Relaxed structures: SrAg2Sn2

One point defect at a time was put into SrAg2Sn2: Sn vacancy; Sr-on-Sn antisite. The perfect cell has 25 atoms. Its lattice was held, and the atoms relaxed.

SrAg2Sn2 (I4/mmm), relaxed in LDA (VASP):
{"group": "I4/mmm", "cell": {"a": 4.61, "c": 11.3}, "sites": [["Ag", "4d", 0, 0.5, 0.25], ["Sn", "4e", 0, 0, 0.3775], ["Sr", "2a", 0, 0, 0]]}

SrAg2Sn2 (I4/mmm), relaxed in PBE (SIESTA):
{"group": "I4/mmm", "cell": {"a": 4.76, "c": 11.768}, "sites": [["Ag", "4d", 0, 0.5, 0.25], ["Sn", "4e", 0, 0, 0.3791], ["Sr", "2a", 0, 0, 0]]}

A neutral Sn vacancy in SrAg2Sn2 (I4/mmm), 25-atom cell, relaxed in LDA (VASP):
{"group": "I4", "cell": {"a": 10.307, "c": 11.3}, "sites": [["Ag", "4b", 0, 0.5, 0.445], ["Ag", "8c", 0.0791, 0.1752, 0.4732], ["Ag", "8c", 0.0792, 0.1748, 0.9168], ["Sn", "2a", 0, 0, 0.6905], ["Sn", "8c", 0.1104, 0.709, 0.0627], ["Sn", "8c", 0.1107, 0.709, 0.3273], ["Sr", "2a", 0, 0, 0.1952], ["Sr", "8c", 0.0984, 0.6835, 0.6952]]}

A neutral Sn vacancy in SrAg2Sn2 (I4/mmm), 25-atom cell, relaxed in PBE (SIESTA):
{"group": "I4", "cell": {"a": 10.643, "c": 11.768}, "sites": [["Ag", "4b", 0, 0.5, 0.445], ["Ag", "8c", 0.08, 0.1765, 0.4726], ["Ag", "8c", 0.0802, 0.1759, 0.9176], ["Sn", "2a", 0, 0, 0.6895], ["Sn", "8c", 0.1093, 0.7087, 0.0657], ["Sn", "8c", 0.1097, 0.7088, 0.3244], ["Sr", "2a", 0, 0, 0.1953], ["Sr", "8c", 0.0988, 0.6847, 0.6952]]}

A neutral Sr-on-Sn antisite in SrAg2Sn2 (I4/mmm), 25-atom cell, relaxed in LDA (VASP):
{"group": "I4", "cell": {"a": 10.307, "c": 11.3}, "sites": [["Ag", "4b", 0, 0.5, 0.4336], ["Ag", "8c", 0.0968, 0.1767, 0.4536], ["Ag", "8c", 0.1225, 0.2521, 0.9599], ["Sn", "2a", 0, 0, 0.6177], ["Sn", "8c", 0.0823, 0.7107, 0.3041], ["Sn", "8c", 0.1054, 0.6995, 0.0613], ["Sr", "2a", 0, 0, 0.203], ["Sr", "2a", 0, 0, 0.8968], ["Sr", "8c", 0.0955, 0.6987, 0.6999]]}

A neutral Sr-on-Sn antisite in SrAg2Sn2 (I4/mmm), 25-atom cell, relaxed in PBE (SIESTA):
{"group": "I4", "cell": {"a": 10.643, "c": 11.768}, "sites": [["Ag", "4b", 0, 0.5, 0.4315], ["Ag", "8c", 0.0946, 0.1784, 0.4548], ["Ag", "8c", 0.1232, 0.2514, 0.959], ["Sn", "2a", 0, 0, 0.6198], ["Sn", "8c", 0.084, 0.7113, 0.3027], ["Sn", "8c", 0.1042, 0.6998, 0.0624], ["Sr", "2a", 0, 0, 0.2071], ["Sr", "2a", 0, 0, 0.8965], ["Sr", "8c", 0.0957, 0.6979, 0.6995]]}
